Relaxed structures: Ga6PAs3Sb2

One point defect at a time was put into Ga6PAs3Sb2: Ga vacancy (next to 1 As, 2 P and 1 Sb); Ga-on-As antisite (site 3 of 3). The perfect cell has 24 atoms. Its lattice was held, and the atoms relaxed.

Ga6PAs3Sb2 (P1), relaxed in PBE (VASP):
24
Lattice="-2.3938 4.1521 6.7809 2.3938 4.1521 -6.7809 -10.769 -2.076 0.0011" pbc="T T T"
Sb -8.358 2.076 -4.267
Sb -1.209 2.075 -4.238
As -4.773 4.152 -4.223
Ga -5.892 2.076 -3.372
Ga -2.495 4.151 -3.289
Ga -9.555 0 -3.241
Ga -9.555 4.152 -3.241
As -5.957 2.076 -0.859
P -2.424 4.152 -0.894
As -5.957 6.229 -0.859
As -9.578 0 -0.791
As -9.578 4.152 -0.791
Ga -3.536 2.076 -0.126
Ga -0.099 4.153 -0.141
Ga -3.536 6.228 -0.126
Ga -7.145 0 0.021
Ga -7.145 4.152 0.021
Sb -10.751 2.076 2.514
Sb -3.603 2.075 2.543
As -7.167 4.152 2.558
Ga -8.286 2.076 3.409
Ga -4.889 4.151 3.492
P -4.818 4.152 5.887
Ga -2.492 4.153 6.639

A neutral Ga vacancy (next to 1 As, 2 P and 1 Sb) in Ga6PAs3Sb2 (P1), 24-atom cell, relaxed in PBE (VASP):
23
Lattice="-2.3938 4.1521 6.7809 2.3938 4.1521 -6.7809 -10.769 -2.076 0.0011" pbc="T T T"
Sb -8.358 2.091 -4.303
As -4.786 4.163 -4.184
Ga 1.063 2.086 -3.368
Ga -5.892 2.076 -3.296
Ga -2.458 4.05 -3.234
Ga -9.595 4.156 -3.216
As -9.564 0.01 -0.882
P -2.412 4.144 -0.859
As -5.933 2.084 -0.792
As -9.605 4.148 -0.766
As -5.861 6.222 -0.629
Ga -3.421 2.075 -0.2
Ga -0.126 4.104 -0.17
Ga -7.146 -0.017 0.017
Ga -7.164 4.174 0.049
Sb -3.675 6.209 2.044
Sb -10.72 2.075 2.531
Sb -3.639 2.074 2.506
As -7.181 4.14 2.613
Ga -4.861 4.235 3.545
Ga -8.222 2.075 3.632
P -4.811 4.156 5.911
Ga -2.524 4.206 6.578

A neutral Ga-on-As antisite (site 3 of 3) in Ga6PAs3Sb2 (P1), 24-atom cell, relaxed in PBE (VASP):
24
Lattice="-2.3938 4.1521 6.7809 2.3938 4.1521 -6.7809 -10.769 -2.076 0.0011" pbc="T T T"
Sb -8.363 2.107 -4.299
As -4.785 4.147 -4.232
Ga -5.893 2.065 -3.363
Ga -2.507 4.135 -3.293
Ga -9.524 -0.005 -3.249
Ga 1.12 6.23 -3.174
P -2.416 0.017 -0.863
As -5.96 2.084 -0.858
P -2.456 4.133 -0.897
As -9.57 0.004 -0.796
As -5.928 6.226 -0.847
Ga -9.492 4.155 -0.663
Ga -3.572 2.064 -0.156
Ga -0.129 4.171 -0.236
Ga -3.526 6.239 -0.129
Ga -7.127 0 0.009
Ga -7.139 4.16 0.035
Sb -10.748 2.044 2.473
Sb -3.64 2.077 2.513
Sb -3.586 6.217 2.545
As -7.136 4.157 2.574
Ga -8.273 2.084 3.422
Ga -4.884 4.157 3.537
Ga -2.498 4.147 6.568
